Relaxed structures: PtCrSb2

The outermost plane of Sb on both faces of a (10-10) film of PtCrSb2 was replaced by P, As or Bi. The film has 8 atoms in its cell. They relaxed, at the in-plane lattice that an earlier step gave it.

A (10-10) film of PtCrSb2, about 7 Å thick, spin-polarized, relaxed in PBEsol (GPAW):
8
Lattice="4.127 0 0 0 5.4443 0 0 0 18.956" pbc="T T F"
Sb 0 3.906 6.592
Cr 2.064 5.379 7.679
Pt 2.064 2.686 7.838
Sb 0 1.303 8.792
Sb 2.064 4.142 10.164
Pt 0 2.758 11.118
Cr 0 0.066 11.277
Sb 2.064 1.538 12.364

A (10-10) film of PtCrSb2, about 7 Å thick, with P for the outermost Sb, spin-polarized, relaxed in PBEsol (GPAW):
8
Lattice="4.127 0 0 0 5.4443 0 0 0 18.7701" pbc="T T F"
P 0 3.94 6.997
Cr 2.064 5.252 7.541
Pt 2.064 2.678 7.755
Sb 0 1.269 8.653
Sb 2.064 4.175 10.117
Pt 0 2.767 11.015
Cr 0 0.192 11.229
P 2.064 1.505 11.773

A (10-10) film of PtCrSb2, about 7 Å thick, with As for the outermost Sb, spin-polarized, relaxed in PBEsol (GPAW):
8
Lattice="4.127 0 0 0 5.4443 0 0 0 18.7701" pbc="T T F"
As 0 3.943 6.787
Cr 2.064 5.309 7.566
Pt 2.064 2.678 7.758
Sb 0 1.295 8.672
Sb 2.064 4.149 10.098
Pt 0 2.766 11.012
Cr 0 0.135 11.204
As 2.064 1.501 11.983

A (10-10) film of PtCrSb2, about 7 Å thick, with Bi for the outermost Sb, spin-polarized, relaxed in PBEsol (GPAW):
8
Lattice="4.127 0 0 0 5.4443 0 0 0 18.7701" pbc="T T F"
Bi 0 3.907 6.331
Cr 2.064 5.403 7.611
Pt 2.064 2.691 7.748
Sb 0 1.32 8.703
Sb 2.064 4.124 10.067
Pt 0 2.754 11.022
Cr 0 0.041 11.159
Bi 2.064 1.537 12.44
